Zr2AuAg (Pmm2)

Zr2AuAg was derived from Zr2AuZn (Pmm2) by replacing Zn by Ag.

Method
Structure relaxed by r2SCAN in our DFT code. Relaxed separately: PBEsol (our DFT code).

Computing times, on virtual CPUs of a shared AMD EPYC server
Method | k-points | One run
r2SCAN (our DFT code) | 12×8×7 | 90 s on 1 CPU
PBEsol (our DFT code) | 12×8×7 | 60 s on 1 CPU
r2SCAN+rVV10 (VASP) | 12×8×7 | not given
M11-L (VASP) | 12×8×7 | not given
HSE06 (our DFT code) | 10×7×6 | 2.2 min on 4 CPUs
HSE12s+SOC (our DFT code) | 10×7×6 | 6.2 min on 12 CPUs
One run is the wall time to compute the 4-atom cell from scratch, at fixed geometry with those k-points, plus any analysis of its bands, orbitals and charges, which differs between methods.

The plasma energy is the unscreened one, from the bands' slopes on the Fermi surface, which was sampled on a fine grid of its own, and not on the k-mesh. It is not the plasmon's energy, which is shifted by transitions between bands. Among metals that have been measured, Drude fits to optical data mostly come within 10% of such values for simple and noble metals. They are up to about 40% lower for transition metals and their compounds, and lower still for strongly correlated ones. The mean over directions is a root mean square. Spin-orbit coupling can matter with Au: in tests on metals with 5d elements, it lowered the plasma energy by 5% typically and 17% at most. The resistivity is only the part that phonons cause in a perfect, ordered crystal, by the Boltzmann equation with harmonic phonons and no thermal expansion. In tests, half of 74 compounds measured 1.1 to 2 times r2SCAN's value, or 1.2 to 2.1 times PBEsol's, in part from their defects. A quarter measured more, carbides often several times as much, and a few about a third less than was computed. Spin-orbit coupling is left out, and can matter with Au: in tests with Ta, W, Re, Ir and Pt, leaving it out put the resistivity 4 to 36% low. With a mean free path under about 3 nm a real metal's resistivity begins to saturate. That is left out, and may be why PBEsol puts titanium's and vanadium's about 25% high. Vanadium's is 60% high in r2SCAN, which makes its coupling too strong. The mean over directions is the inverse of the mean conductivity, and is near a polycrystal's value.

Structure
The crystal is orthorhombic (Pmm2). Its primitive cell in extended XYZ format, in Å:
4
Lattice="3.0205 0 0 0 4.9624 0 0 0 5.2262" pbc="T T T"
Ag 1.51 2.481 4.649
Zr 0 0 0.016
Zr 0 2.481 2.132
Au 1.51 0 2.717

Properties
Property | Method and value
Formation energy (eV/atom) | r2SCAN gives −0.273, PBEsol gives −0.312
Volume per atom (Å³) | r2SCAN gives 19.58, PBEsol gives 18.97
Resistivity from phonons at 300 K (mean over directions), in μΩ cm | r2SCAN gives 42.7, PBEsol gives 37.4
Drude plasma energy (mean over directions), in eV | r2SCAN gives 4.95, PBEsol gives 4.83

It has no band gap in r2SCAN, and the states at the Fermi level are mainly Zr d. It has none in HSE06 or HSE12s+SOC either.

Stability
At 0 K, r2SCAN finds no imaginary vibration in a supercell of 96 atoms.